Crystal record: La2FeHfS6 (Fm-3m)

This crystal was modelled from La2NiTiS6 (Fm-3m; itself made from La2CoTiO6 by substitution) by replacing Ni by Fe, then replacing Ti by Hf.

We optimised the atoms and lattice with plane-wave PBEsol in our DFT code, keeping the symmetry. We then ran the hybrid HSEsol (our DFT code) and MS2 (VASP) on the result. For comparison we relaxed it with the machine-learned potential SevenNet-0.

Computing times, on virtual CPUs of a shared Intel Xeon (Granite Rapids) server
Method | k-points | One run
PBEsol (our DFT code) | 6×6×6 | 36 s on 1 CPU
MS2 (VASP) | 6×6×6 | not given
HSEsol (our DFT code) | 4×4×4 | 3.9 min on 2 CPUs
SevenNet-0 | n/a | under 1 s on 1 CPU
One run is the wall time to compute the 10-atom cell from scratch, at fixed geometry with those k-points, plus any analysis of its bands, orbitals and charges, which differs between methods.

A machine-learned potential finds that this structure, once disturbed, distorts and gains at least 145 meV per atom. The properties listed below are for a state with no moment on Fe. The formation energy's elemental references include the S8 molecule.

data_La2FeHfS6
_symmetry_space_group_name_H-M 'Fm-3m'
_symmetry_Int_Tables_number 225
_cell_length_a 9.236
_cell_length_b 9.236
_cell_length_c 9.236
_cell_angle_alpha 90
_cell_angle_beta 90
_cell_angle_gamma 90
loop_
_atom_site_label
_atom_site_fract_x
_atom_site_fract_y
_atom_site_fract_z
S1 0 0 0.2626
Hf1 0 0 0
Fe1 0 0 0.5
La1 0.25 0.25 0.25

Hf has 6 S at 2.43 Å; Fe has 6 S at 2.19 Å.

Property | Method and value
Band gap (eV) | PBEsol gives 0.07, HSEsol gives 1.40, MS2 gives 0.72
Formation energy (eV/atom) | PBEsol gives −1.484, SevenNet-0 gives −1.412
Volume per atom (Å³) | PBEsol gives 19.70, SevenNet-0 gives 20.48
Harmonic-mean electron mass (m_e) | MS2 gives 0.364
Harmonic-mean hole mass (m_e) | MS2 gives 2.55
Highest TO phonon at Γ (cm⁻¹) | PBEsol gives 497, SevenNet-0 gives 459

At 0 K, PBEsol finds it unstable, with imaginary vibration at the zone centre (down to 172i cm⁻¹).